Relaxed structures: Ti2NbMoS8

A uniaxial stress strained Ti2NbMoS8 along [100]. Positive strain is tensile. Indices refer to the conventional cell of the ordered crystal (Pmm2). On the hexagonal axes of the simpler crystal in which Nb and Mo aren't told apart, [100] is of the type <11-20>. The atoms and the rest of the lattice relaxed, so that the only stress is the imposed one.

Ti2NbMoS8 (Pmm2), -2% uniaxial strain along [100], relaxed in r2SCAN+rVV10 (VASP):
{"group": "Pmm2", "cell": {"a": 3.233, "b": 12.186, "c": 5.752}, "sites": [["Mo", "1c", 0.5, 0, 0.6657], ["Nb", "1a", 0, 0, 0.1739], ["S", "2g", 0, 0.1248, 0.8321], ["S", "2g", 0, 0.3761, 0.1625], ["S", "2h", 0.5, 0.1278, 0.3417], ["S", "2h", 0.5, 0.3761, 0.6626], ["Ti", "1b", 0, 0.5, 0.8313], ["Ti", "1d", 0.5, 0.5, 0.3312]]}

Ti2NbMoS8 (Pmm2), -2% uniaxial strain along [100], relaxed in rev-vdW-DF2 (VASP):
{"group": "Pmm2", "cell": {"a": 3.223, "b": 12.002, "c": 5.733}, "sites": [["Mo", "1c", 0.5, 0, 0.6653], ["Nb", "1a", 0, 0, 0.172], ["S", "2g", 0, 0.1279, 0.8316], ["S", "2g", 0, 0.3735, 0.163], ["S", "2h", 0.5, 0.1308, 0.3412], ["S", "2h", 0.5, 0.3735, 0.6632], ["Ti", "1b", 0, 0.5, 0.8325], ["Ti", "1d", 0.5, 0.5, 0.3323]]}

Ti2NbMoS8 (Pmm2), -1% uniaxial strain along [100], relaxed in r2SCAN+rVV10 (VASP):
{"group": "Pmm2", "cell": {"a": 3.266, "b": 12.171, "c": 5.736}, "sites": [["Mo", "1c", 0.5, 0, 0.6653], ["Nb", "1a", 0, 0, 0.1734], ["S", "2g", 0, 0.1246, 0.8307], ["S", "2g", 0, 0.3762, 0.1639], ["S", "2h", 0.5, 0.1275, 0.3405], ["S", "2h", 0.5, 0.3762, 0.664], ["Ti", "1b", 0, 0.5, 0.8316], ["Ti", "1d", 0.5, 0.5, 0.3316]]}

Ti2NbMoS8 (Pmm2), -1% uniaxial strain along [100], relaxed in rev-vdW-DF2 (VASP):
{"group": "Pmm2", "cell": {"a": 3.256, "b": 11.975, "c": 5.717}, "sites": [["Mo", "1c", 0.5, 0, 0.6648], ["Nb", "1a", 0, 0, 0.1714], ["S", "2g", 0, 0.1279, 0.83], ["S", "2g", 0, 0.3735, 0.1646], ["S", "2h", 0.5, 0.1306, 0.3397], ["S", "2h", 0.5, 0.3735, 0.6648], ["Ti", "1b", 0, 0.5, 0.8328], ["Ti", "1d", 0.5, 0.5, 0.3327]]}

Ti2NbMoS8 (Pmm2), +1% uniaxial strain along [100], relaxed in r2SCAN+rVV10 (VASP):
{"group": "Pmm2", "cell": {"a": 3.332, "b": 12.132, "c": 5.703}, "sites": [["Mo", "1c", 0.5, 0, 0.6633], ["Nb", "1a", 0, 0, 0.1713], ["S", "2g", 0, 0.1244, 0.8269], ["S", "2g", 0, 0.3762, 0.1676], ["S", "2h", 0.5, 0.1271, 0.3369], ["S", "2h", 0.5, 0.3763, 0.6678], ["Ti", "1b", 0, 0.5, 0.8335], ["Ti", "1d", 0.5, 0.5, 0.3334]]}

Ti2NbMoS8 (Pmm2), +1% uniaxial strain along [100], relaxed in rev-vdW-DF2 (VASP):
{"group": "Pmm2", "cell": {"a": 3.321, "b": 11.933, "c": 5.685}, "sites": [["Mo", "1c", 0.5, 0, 0.6635], ["Nb", "1a", 0, 0, 0.17], ["S", "2g", 0, 0.1276, 0.8268], ["S", "2g", 0, 0.3735, 0.1679], ["S", "2h", 0.5, 0.1302, 0.3367], ["S", "2h", 0.5, 0.3736, 0.6681], ["Ti", "1b", 0, 0.5, 0.8338], ["Ti", "1d", 0.5, 0.5, 0.3336]]}

Ti2NbMoS8 (Pmm2), +2% uniaxial strain along [100], relaxed in r2SCAN+rVV10 (VASP):
{"group": "Pmm2", "cell": {"a": 3.365, "b": 12.108, "c": 5.686}, "sites": [["Mo", "1c", 0.5, 0, 0.6621], ["Nb", "1a", 0, 0, 0.17], ["S", "2g", 0, 0.1244, 0.8249], ["S", "2g", 0, 0.3762, 0.1697], ["S", "2h", 0.5, 0.1269, 0.3351], ["S", "2h", 0.5, 0.3763, 0.6698], ["Ti", "1b", 0, 0.5, 0.8345], ["Ti", "1d", 0.5, 0.5, 0.3345]]}

Ti2NbMoS8 (Pmm2), +2% uniaxial strain along [100], relaxed in rev-vdW-DF2 (VASP):
{"group": "Pmm2", "cell": {"a": 3.354, "b": 11.912, "c": 5.668}, "sites": [["Mo", "1c", 0.5, 0, 0.6626], ["Nb", "1a", 0, 0, 0.169], ["S", "2g", 0, 0.1276, 0.8249], ["S", "2g", 0, 0.3736, 0.1698], ["S", "2h", 0.5, 0.13, 0.335], ["S", "2h", 0.5, 0.3736, 0.67], ["Ti", "1b", 0, 0.5, 0.8345], ["Ti", "1d", 0.5, 0.5, 0.3344]]}

Ti2NbMoS8 (Pmm2), +2% uniaxial strain along [100], other dimensions held, relaxed in r2SCAN+rVV10 (VASP):
{"group": "Pmm2", "cell": {"a": 3.365, "b": 12.148, "c": 5.719}, "sites": [["Mo", "1c", 0.5, 0, 0.6633], ["Nb", "1a", 0, 0, 0.1711], ["S", "2g", 0, 0.1237, 0.8263], ["S", "2g", 0, 0.3768, 0.1681], ["S", "2h", 0.5, 0.1263, 0.3366], ["S", "2h", 0.5, 0.3768, 0.6683], ["Ti", "1b", 0, 0.5, 0.8335], ["Ti", "1d", 0.5, 0.5, 0.3334]]}

Ti2NbMoS8 (Pmm2), +2% uniaxial strain along [100], other dimensions held, relaxed in rev-vdW-DF2 (VASP):
{"group": "Pmm2", "cell": {"a": 3.354, "b": 11.957, "c": 5.701}, "sites": [["Mo", "1c", 0.5, 0, 0.6637], ["Nb", "1a", 0, 0, 0.1702], ["S", "2g", 0, 0.1268, 0.8264], ["S", "2g", 0, 0.3741, 0.1682], ["S", "2h", 0.5, 0.1293, 0.3366], ["S", "2h", 0.5, 0.3742, 0.6684], ["Ti", "1b", 0, 0.5, 0.8335], ["Ti", "1d", 0.5, 0.5, 0.3333]]}
